Computed properties of AuNiS2 (R-3m)

AuNiS2 was modelled from AuCrS2 (R3m) by replacing Cr by Ni.

Structure relaxed by PBEsol in the program Quantum ESPRESSO. Relaxed separately: the machine-learned potential PET-OMat-S.

Computing times, on virtual CPUs of a shared server
Method | k-points | Work | Runs | Total CPU time
PBEsol (Quantum ESPRESSO) | 11×11×11 | 5 cells of 8 atoms, relaxed | 38 | 24 h
PET-OMat-S | n/a | 5 cells of 8 atoms, relaxed, some with phonons and elastic constants | 99 | 0.5 min
This crystal was computed as one of a series. A total includes any relaxation, mostly from another method's geometry, and further runs for band edges, spin states, other properties or references, whose cells and meshes can differ.

The density of states is a broadened average over interpolated bands, and can be 20% or more from the value at the Fermi level itself. The properties listed below are for a state with no moment on Ni. The formation energy's elemental references include the S8 molecule.

The crystal is trigonal (R-3m). Its 8-atom cell in POSCAR format:
AuNiS2
1.0
-1.6671 -2.8875 0
3.3342 0 0
0 1.925 13.9026
S Ni Au
4 2 2
Direct
0.0566 0.0283 0.085
0.2776 0.1388 0.4164
0.0566 0.5283 0.585
0.2776 0.6388 0.9164
0.6671 0.3336 0.0007
0.6671 0.8336 0.5007
0.1671 0.0836 0.2507
0.1671 0.5836 0.7507

At 0 K, PET-OMat-S finds a vibration that is very soft or unstable.

Property | PBEsol | PET-OMat-S
Formation energy (eV/atom) | −0.275 | −0.242
Volume per atom (Å³) | 16.73 | 17.75
Bulk modulus (GPa) | n/a | 86
Density of states within 0.4 eV of E_F (states/eV per atom) | 0.57 | n/a

It has no band gap in PBEsol, and the states at the Fermi level are mainly Ni d and S p.